Relaxed structures: Cs2UO4

Biaxial strain was applied to Cs2UO4 in the (001) plane. Positive strain is tensile. Indices refer to the conventional cell of the ordered crystal (I4/mmm). The atoms and the rest of the lattice relaxed, so that the only stress is the imposed one.

Cs2UO4 (I4/mmm), relaxed in r2SCAN (our DFT code):
{"group": "I4/mmm", "cell": {"a": 4.403, "c": 14.978}, "sites": [["Cs", "4e", 0, 0, 0.3444], ["O", "4c", 0, 0.5, 0], ["O", "4e", 0, 0, 0.1284], ["U", "2a", 0, 0, 0]]}

Cs2UO4 (I4/mmm), relaxed in optB88-vdW (VASP):
{"group": "I4/mmm", "cell": {"a": 4.4, "c": 14.927}, "sites": [["Cs", "4e", 0, 0, 0.3423], ["O", "4c", 0, 0.5, 0], ["O", "4e", 0, 0, 0.1312], ["U", "2a", 0, 0, 0]]}

Cs2UO4 (I4/mmm), relaxed in r2SCAN+D3(BJ) (our DFT code):
{"group": "I4/mmm", "cell": {"a": 4.39, "c": 14.834}, "sites": [["Cs", "4e", 0, 0, 0.3432], ["O", "4c", 0, 0.5, 0], ["O", "4e", 0, 0, 0.1297], ["U", "2a", 0, 0, 0]]}

Cs2UO4 (I4/mmm), +0.75% biaxial strain in the (001) plane, relaxed in r2SCAN (our DFT code):
{"group": "I4/mmm", "cell": {"a": 4.436, "c": 14.89}, "sites": [["Cs", "4e", 0, 0, 0.3453], ["O", "4c", 0, 0.5, 0], ["O", "4e", 0, 0, 0.1287], ["U", "2a", 0, 0, 0]]}

Cs2UO4 (I4/mmm), +0.75% biaxial strain in the (001) plane, relaxed in PBEsol (our DFT code):
{"group": "I4/mmm", "cell": {"a": 4.404, "c": 14.748}, "sites": [["Cs", "4e", 0, 0, 0.3459], ["O", "4c", 0, 0.5, 0], ["O", "4e", 0, 0, 0.1303], ["U", "2a", 0, 0, 0]]}

Cs2UO4 (I4/mmm), +0.75% biaxial strain in the (001) plane, relaxed in optB88-vdW (VASP):
{"group": "I4/mmm", "cell": {"a": 4.433, "c": 14.842}, "sites": [["Cs", "4e", 0, 0, 0.3432], ["O", "4c", 0, 0.5, 0], ["O", "4e", 0, 0, 0.1315], ["U", "2a", 0, 0, 0]]}

Cs2UO4 (I4/mmm), +0.75% biaxial strain in the (001) plane, relaxed in r2SCAN+D3(BJ) (our DFT code):
{"group": "I4/mmm", "cell": {"a": 4.423, "c": 14.749}, "sites": [["Cs", "4e", 0, 0, 0.3442], ["O", "4c", 0, 0.5, 0], ["O", "4e", 0, 0, 0.13], ["U", "2a", 0, 0, 0]]}

Cs2UO4 (I4/mmm), +1.5% biaxial strain in the (001) plane, relaxed in r2SCAN (our DFT code):
{"group": "I4/mmm", "cell": {"a": 4.469, "c": 14.806}, "sites": [["Cs", "4e", 0, 0, 0.3463], ["O", "4c", 0, 0.5, 0], ["O", "4e", 0, 0, 0.129], ["U", "2a", 0, 0, 0]]}

Cs2UO4 (I4/mmm), +1.5% biaxial strain in the (001) plane, relaxed in PBEsol (our DFT code):
{"group": "I4/mmm", "cell": {"a": 4.436, "c": 14.667}, "sites": [["Cs", "4e", 0, 0, 0.3469], ["O", "4c", 0, 0.5, 0], ["O", "4e", 0, 0, 0.1306], ["U", "2a", 0, 0, 0]]}

Cs2UO4 (I4/mmm), +1.5% biaxial strain in the (001) plane, relaxed in optB88-vdW (VASP):
{"group": "I4/mmm", "cell": {"a": 4.466, "c": 14.761}, "sites": [["Cs", "4e", 0, 0, 0.344], ["O", "4c", 0, 0.5, 0], ["O", "4e", 0, 0, 0.1318], ["U", "2a", 0, 0, 0]]}

Cs2UO4 (I4/mmm), +1.5% biaxial strain in the (001) plane, relaxed in r2SCAN+D3(BJ) (our DFT code):
{"group": "I4/mmm", "cell": {"a": 4.455, "c": 14.671}, "sites": [["Cs", "4e", 0, 0, 0.3451], ["O", "4c", 0, 0.5, 0], ["O", "4e", 0, 0, 0.1302], ["U", "2a", 0, 0, 0]]}

Cs2UO4 (I4/mmm), +2.25% biaxial strain in the (001) plane, relaxed in r2SCAN (our DFT code) (doubtful: two programs disagree under PBEsol):
{"group": "I4/mmm", "cell": {"a": 4.502, "c": 14.729}, "sites": [["Cs", "4e", 0, 0, 0.3472], ["O", "4c", 0, 0.5, 0], ["O", "4e", 0, 0, 0.1292], ["U", "2a", 0, 0, 0]]}

Cs2UO4 (I4/mmm), +2.25% biaxial strain in the (001) plane, relaxed in PBEsol (our DFT code) (doubtful: two programs disagree under PBEsol):
{"group": "I4/mmm", "cell": {"a": 4.469, "c": 14.59}, "sites": [["Cs", "4e", 0, 0, 0.3478], ["O", "4c", 0, 0.5, 0], ["O", "4e", 0, 0, 0.1309], ["U", "2a", 0, 0, 0]]}

Cs2UO4 (I4/mmm), +2.25% biaxial strain in the (001) plane, relaxed in optB88-vdW (VASP):
{"group": "I4/mmm", "cell": {"a": 4.499, "c": 14.683}, "sites": [["Cs", "4e", 0, 0, 0.3449], ["O", "4c", 0, 0.5, 0], ["O", "4e", 0, 0, 0.1321], ["U", "2a", 0, 0, 0]]}

Cs2UO4 (I4/mmm), +2.25% biaxial strain in the (001) plane, relaxed in r2SCAN+D3(BJ) (our DFT code):
{"group": "I4/mmm", "cell": {"a": 4.488, "c": 14.595}, "sites": [["Cs", "4e", 0, 0, 0.346], ["O", "4c", 0, 0.5, 0], ["O", "4e", 0, 0, 0.1305], ["U", "2a", 0, 0, 0]]}

Cs2UO4 (I4/mmm), +2.25% biaxial strain in the (001) plane, other dimensions held, relaxed in r2SCAN (our DFT code):
{"group": "I4/mmm", "cell": {"a": 4.502, "c": 14.979}, "sites": [["Cs", "4e", 0, 0, 0.3486], ["O", "4c", 0, 0.5, 0], ["O", "4e", 0, 0, 0.1272], ["U", "2a", 0, 0, 0]]}

Cs2UO4 (I4/mmm), +2.25% biaxial strain in the (001) plane, other dimensions held, relaxed in PBEsol (our DFT code):
{"group": "I4/mmm", "cell": {"a": 4.469, "c": 14.833}, "sites": [["Cs", "4e", 0, 0, 0.3493], ["O", "4c", 0, 0.5, 0], ["O", "4e", 0, 0, 0.1289], ["U", "2a", 0, 0, 0]]}

Cs2UO4 (I4/mmm), +2.25% biaxial strain in the (001) plane, other dimensions held, relaxed in optB88-vdW (VASP):
{"group": "I4/mmm", "cell": {"a": 4.499, "c": 14.927}, "sites": [["Cs", "4e", 0, 0, 0.3458], ["O", "4c", 0, 0.5, 0], ["O", "4e", 0, 0, 0.1302], ["U", "2a", 0, 0, 0]]}

Cs2UO4 (I4/mmm), +2.25% biaxial strain in the (001) plane, other dimensions held, relaxed in r2SCAN+D3(BJ) (our DFT code):
{"group": "I4/mmm", "cell": {"a": 4.488, "c": 14.834}, "sites": [["Cs", "4e", 0, 0, 0.3471], ["O", "4c", 0, 0.5, 0], ["O", "4e", 0, 0, 0.1285], ["U", "2a", 0, 0, 0]]}
